Trigonal ZnSiO3 from first principles

The starting structure is that of Al2O3 (R3m), with Al replaced by equal parts of Zn and Si in one ordered arrangement.

VASP relaxed the cell in PBE+D3(BJ), with PBE PAW potentials (O, Si, Zn), a 520 eV cutoff, Gaussian smearing of 0.1 eV. A copy was also relaxed with the machine-learned potential MACE-MPA-0+D3(BJ).

Computing times, on virtual CPUs of a shared server
Method | k-points | One run
PBE+D3(BJ) (VASP) | 14×14×14 | 2.4 min on 1 CPU
r2SCAN+rVV10 (VASP) | 14×14×14 | 13 min on 2 CPUs
MACE-MPA-0+D3(BJ) | n/a | under 1 s on 1 CPU
One run is the wall time to compute the 5-atom cell from scratch, at fixed geometry with those k-points, plus any analysis of its bands, orbitals and charges, which differs between methods.

A machine-learned potential finds that this structure, once disturbed, distorts and gains at least 202 meV per atom.

The crystal is trigonal (R3m). Its primitive cell in fractional coordinates:
a, b, c = 2.917, 2.917, 7.362 Å; α, β, γ = 101.43°, 90°, 120°
O 0.0451 0.0902 0.1353
O 0.567 0.1341 0.7011
O 0.8217 0.6434 0.4651
Si 0.1906 0.3812 0.5718
Zn 0.6786 0.3571 0.0357

Zn has 3 O at 1.83 Å; Si has 6 O at 1.85 to 1.92 Å.

At 0 K, MACE-MPA-0+D3(BJ) finds it unstable, with imaginary vibration in a supercell of 80 atoms (down to 75i cm⁻¹).

Property | Method and value
Formation energy (eV/atom) | PBE+D3(BJ) gives −1.685, MACE-MPA-0+D3(BJ) gives −1.849
Volume per atom (Å³) | PBE+D3(BJ) gives 10.56, MACE-MPA-0+D3(BJ) gives 10.40
Bulk modulus (GPa) | MACE-MPA-0+D3(BJ) gives 76

It has no band gap in PBE+D3(BJ).